Relaxed structures: Sn2S3Se

In Sn2S3Se at 1 GPa, every Sn atom was replaced by Ti, Ge, Zr or Pt. Each began in the structure of Sn2S3Se, and the atoms and the lattice relaxed at 1 GPa within its symmetry.

Ti2S3Se (P3m1), at 1 GPa, relaxed in PBE+D3(BJ):
{"group": "P3m1", "cell": {"a": 3.371, "c": 11.38}, "sites": [["S", "1a", 0, 0, 0.4966], ["S", "1b", "1/3", "2/3", 0.2567], ["S", "1c", "2/3", "1/3", 0.7466], ["Se", "1a", 0, 0, 0.9915], ["Ti", "1b", "1/3", "2/3", 0.6221], ["Ti", "1c", "2/3", "1/3", 0.1365]]}

Ge2S3Se (P3m1), at 1 GPa, relaxed in PBE+D3(BJ):
{"group": "P3m1", "cell": {"a": 3.446, "c": 11.336}, "sites": [["Ge", "1b", "1/3", "2/3", 0.622], ["Ge", "1c", "2/3", "1/3", 0.133], ["S", "1a", 0, 0, 0.4999], ["S", "1b", "1/3", "2/3", 0.2551], ["S", "1c", "2/3", "1/3", 0.7444], ["Se", "1a", 0, 0, 0.9955]]}

Zr2S3Se (P3m1), at 1 GPa, relaxed in PBE+D3(BJ):
{"group": "P3m1", "cell": {"a": 3.646, "c": 11.56}, "sites": [["S", "1a", 0, 0, 0.4968], ["S", "1b", "1/3", "2/3", 0.2574], ["S", "1c", "2/3", "1/3", 0.7476], ["Se", "1a", 0, 0, 0.9912], ["Zr", "1b", "1/3", "2/3", 0.6221], ["Zr", "1c", "2/3", "1/3", 0.1349]]}

Pt2S3Se (P3m1), at 1 GPa, relaxed in PBE+D3(BJ):
{"group": "P3m1", "cell": {"a": 3.59, "c": 10.073}, "sites": [["Pt", "1b", "1/3", "2/3", 0.6227], ["Pt", "1c", "2/3", "1/3", 0.1326], ["S", "1a", 0, 0, 0.5027], ["S", "1b", "1/3", "2/3", 0.2533], ["S", "1c", "2/3", "1/3", 0.7418], ["Se", "1a", 0, 0, 0.9969]]}
